Relaxed structures: BaAg5Ga2

Films of BaAg5Ga2 with (010) faces were cut to different thicknesses. Each has the bulk's composition, and bare surfaces. Indices refer to the conventional cell of the ordered crystal (Immm). The in-plane lattice was held at the bulk's, and all atoms relaxed.

BaAg5Ga2 (Immm), relaxed in PBEsol:
{"group": "Immm", "cell": {"a": 4.222, "b": 7.502, "c": 10.372}, "sites": [["Ag", "2d", 0, 0.5, 0], ["Ag", "8l", 0, 0.185, 0.3542], ["Ba", "2a", 0, 0, 0], ["Ga", "4j", 0, 0.5, 0.2502]]}

BaAg5Ga2 (Immm), relaxed in r2SCAN+D4:
{"group": "Immm", "cell": {"a": 4.291, "b": 7.529, "c": 10.443}, "sites": [["Ag", "2d", 0, 0.5, 0], ["Ag", "8l", 0, 0.1847, 0.3533], ["Ba", "2a", 0, 0, 0], ["Ga", "4j", 0, 0.5, 0.2493]]}

The (010) surface of BaAg5Ga2 (Immm), 3.8 Å film, relaxed in r2SCAN:
8
Lattice="10.4948 0 0 0 4.3246 0 0 0 15.7835" pbc="T T F"
Ag 1.493 2.162 6.541
Ag 9.001 2.162 6.541
Ag 0 0 7.892
Ga 2.615 0 7.892
Ga 7.88 0 7.892
Ba 5.247 2.162 7.892
Ag 1.493 2.162 9.243
Ag 9.001 2.162 9.243

The (010) surface of BaAg5Ga2 (Immm), 3.8 Å film, relaxed in PBEsol:
8
Lattice="10.372 0 0 0 4.2223 0 0 0 15.7835" pbc="T T F"
Ag 1.472 2.111 6.546
Ag 8.9 2.111 6.546
Ag 0 0 7.892
Ga 2.596 0 7.892
Ga 7.776 0 7.892
Ba 5.186 2.111 7.892
Ag 1.472 2.111 9.238
Ag 8.9 2.111 9.238

The (010) surface of BaAg5Ga2 (Immm), 3.8 Å film, relaxed in r2SCAN+D4:
8
Lattice="10.4438 0 0 0 4.2901 0 0 0 15.7835" pbc="T T F"
Ag 1.49 2.145 6.538
Ag 8.954 2.145 6.538
Ag 0 0 7.892
Ga 2.609 0 7.892
Ga 7.835 0 7.892
Ba 5.222 2.145 7.892
Ag 1.49 2.145 9.246
Ag 8.954 2.145 9.246

The (010) surface of BaAg5Ga2 (Immm), 7.5 Å film, relaxed in r2SCAN:
16
Lattice="10.4948 0 0 0 4.3246 0 0 0 19.5462" pbc="T T F"
Ag 1.425 2.162 6.784
Ag 9.07 2.162 6.784
Ba 5.247 2.162 7.622
Ga 2.589 0 7.72
Ga 7.906 0 7.72
Ag 0 0 8.187
Ag 1.522 2.162 9.538
Ag 8.973 2.162 9.538
Ag 3.725 0 10.009
Ag 6.77 0 10.009
Ag 5.247 2.162 11.359
Ga 2.659 2.162 11.826
Ga 7.836 2.162 11.826
Ba 0 0 11.924
Ag 3.823 0 12.763
Ag 6.672 0 12.763

The (010) surface of BaAg5Ga2 (Immm), 7.5 Å film, relaxed in PBEsol:
16
Lattice="10.372 0 0 0 4.2223 0 0 0 19.5462" pbc="T T F"
Ag 1.4 2.111 6.773
Ag 8.972 2.111 6.773
Ga 2.573 0 7.738
Ga 7.799 0 7.738
Ba 5.186 2.111 7.667
Ag 0 0 8.192
Ag 1.51 2.111 9.518
Ag 8.862 2.111 9.518
Ag 3.676 0 10.028
Ag 6.696 0 10.028
Ag 5.186 2.111 11.355
Ga 2.613 2.111 11.808
Ga 7.759 2.111 11.808
Ba 0 0 11.879
Ag 3.786 0 12.773
Ag 6.586 0 12.773

The (010) surface of BaAg5Ga2 (Immm), 7.5 Å film, relaxed in r2SCAN+D4:
16
Lattice="10.4438 0 0 0 4.2901 0 0 0 19.5462" pbc="T T F"
Ag 1.417 2.145 6.778
Ag 9.027 2.145 6.778
Ba 5.222 2.145 7.598
Ga 2.581 0 7.717
Ga 7.863 0 7.717
Ag 0 0 8.211
Ag 1.517 2.145 9.54
Ag 8.927 2.145 9.54
Ag 3.705 0 10.006
Ag 6.739 0 10.006
Ag 5.222 2.145 11.335
Ga 2.641 2.145 11.83
Ga 7.803 2.145 11.83
Ba 0 0 11.948
Ag 3.805 0 12.769
Ag 6.639 0 12.769

The (010) surface of BaAg5Ga2 (Immm), 11.3 Å film, relaxed in r2SCAN:
24
Lattice="10.4948 0 0 0 4.3246 0 0 0 23.3089" pbc="T T F"
Ag 1.485 2.162 6.681
Ag 9.01 2.162 6.681
Ba 5.247 2.162 7.738
Ga 2.613 0 7.828
Ga 7.882 0 7.828
Ag 0 0 7.939
Ag 1.526 2.162 9.378
Ag 8.969 2.162 9.378
Ag 3.74 0 10.22
Ag 6.755 0 10.22
Ba 0 0 11.654
Ga 2.695 2.162 11.654
Ag 5.247 2.162 11.654
Ga 7.8 2.162 11.654
Ag 3.74 0 13.089
Ag 6.755 0 13.089
Ag 1.526 2.162 13.931
Ag 8.969 2.162 13.931
Ag 0 0 15.37
Ga 2.613 0 15.481
Ga 7.882 0 15.481
Ba 5.247 2.162 15.571
Ag 1.485 2.162 16.628
Ag 9.01 2.162 16.628

The (010) surface of BaAg5Ga2 (Immm), 11.3 Å film, relaxed in PBEsol:
24
Lattice="10.372 0 0 0 4.2223 0 0 0 23.3089" pbc="T T F"
Ag 1.446 2.111 6.685
Ag 8.926 2.111 6.685
Ga 2.603 0 7.842
Ga 7.769 0 7.842
Ba 5.186 2.111 7.778
Ag 0 0 7.971
Ag 1.502 2.111 9.384
Ag 8.87 2.111 9.384
Ag 3.702 0 10.225
Ag 6.67 0 10.225
Ba 0 0 11.654
Ga 2.65 2.111 11.654
Ag 5.186 2.111 11.654
Ga 7.722 2.111 11.654
Ag 3.702 0 13.084
Ag 6.67 0 13.084
Ag 1.502 2.111 13.925
Ag 8.87 2.111 13.925
Ag 0 0 15.338
Ga 2.603 0 15.466
Ga 7.769 0 15.466
Ba 5.186 2.111 15.531
Ag 1.446 2.111 16.624
Ag 8.926 2.111 16.624

The (010) surface of BaAg5Ga2 (Immm), 11.3 Å film, relaxed in r2SCAN+D4:
24
Lattice="10.4438 0 0 0 4.2901 0 0 0 23.3089" pbc="T T F"
Ag 1.474 2.145 6.678
Ag 8.97 2.145 6.678
Ba 5.222 2.145 7.716
Ga 2.611 0 7.828
Ga 7.832 0 7.828
Ag 0 0 7.968
Ag 1.521 2.145 9.38
Ag 8.923 2.145 9.38
Ag 3.724 0 10.22
Ag 6.72 0 10.22
Ba 0 0 11.654
Ga 2.678 2.145 11.654
Ag 5.222 2.145 11.654
Ga 7.765 2.145 11.654
Ag 3.724 0 13.089
Ag 6.72 0 13.089
Ag 1.521 2.145 13.929
Ag 8.923 2.145 13.929
Ag 0 0 15.341
Ga 2.611 0 15.481
Ga 7.832 0 15.481
Ba 5.222 2.145 15.593
Ag 1.474 2.145 16.631
Ag 8.97 2.145 16.631
